Relaxed structures: LaMnFeGe2

Films of LaMnFeGe2 with (100) faces were cut to different thicknesses. Each has the bulk's composition, and bare surfaces. The in-plane lattice was held at the bulk's, and all atoms relaxed.

LaMnFeGe2 (I-4m2), spin-polarized, relaxed in PBE (GPAW):
{"group": "I-4m2", "cell": {"a": 4.092, "c": 10.763}, "sites": [["Fe", "2c", 0, 0.5, 0.25], ["Ge", "4e", 0, 0, 0.3707], ["La", "2a", 0, 0, 0], ["Mn", "2d", 0, 0.5, 0.75]]}

The (100) surface of LaMnFeGe2 (I-4m2), 4.1 Å film, spin-polarized, relaxed in PBE (GPAW):
10
Lattice="10.7635 0 0 0 4.0921 0 0 0 15.0528" pbc="T T F"
Ge 1.21 2.046 5.998
Mn 2.626 0 6.203
Ge 9.204 2.046 6.6
La 5.61 2.046 6.878
Fe 8.258 0 7.309
Fe 2.877 2.046 7.744
La 0.229 0 8.175
Ge 3.823 0 8.453
Mn 8.008 2.046 8.85
Ge 6.591 0 9.055

The (100) surface of LaMnFeGe2 (I-4m2), 6.2 Å film, spin-polarized, relaxed in PBE (GPAW):
15
Lattice="10.7635 0 0 0 4.0921 0 0 0 17.1057" pbc="T T F"
Ge 1.39 2.046 6.443
Ge 9.341 2.046 6.447
La 5.35 2.046 6.515
Mn 2.62 0 6.729
Fe 8.258 0 6.977
Ge 4.114 0 8.553
Ge 6.563 0 8.553
La 10.759 0 8.553
Fe 2.752 2.046 8.553
Mn 8.001 2.046 8.553
Fe 8.258 0 10.128
Mn 2.62 0 10.377
La 5.35 2.046 10.59
Ge 1.39 2.046 10.663
Ge 9.341 2.046 10.659

The (100) surface of LaMnFeGe2 (I-4m2), 8.2 Å film, spin-polarized, relaxed in PBE (GPAW):
20
Lattice="10.7635 0 0 0 4.0921 0 0 0 19.1585" pbc="T T F"
Ge 1.689 2.046 6.338
Ge 8.96 2.046 6.324
La 5.434 2.046 6.67
Mn 2.789 0 6.83
Fe 8.039 0 6.985
La 10.737 0 8.144
Fe 2.833 2.046 8.57
Mn 7.951 2.046 8.617
Ge 4.146 0 8.778
Ge 6.62 0 8.859
Ge 1.238 2.046 10.299
Ge 9.528 2.046 10.381
Mn 2.57 0 10.542
Fe 8.215 0 10.589
La 5.355 2.046 11.015
Fe 2.658 2.046 12.174
Mn 8.171 2.046 12.328
La 0.052 0 12.489
Ge 3.578 0 12.834
Ge 7.071 0 12.821
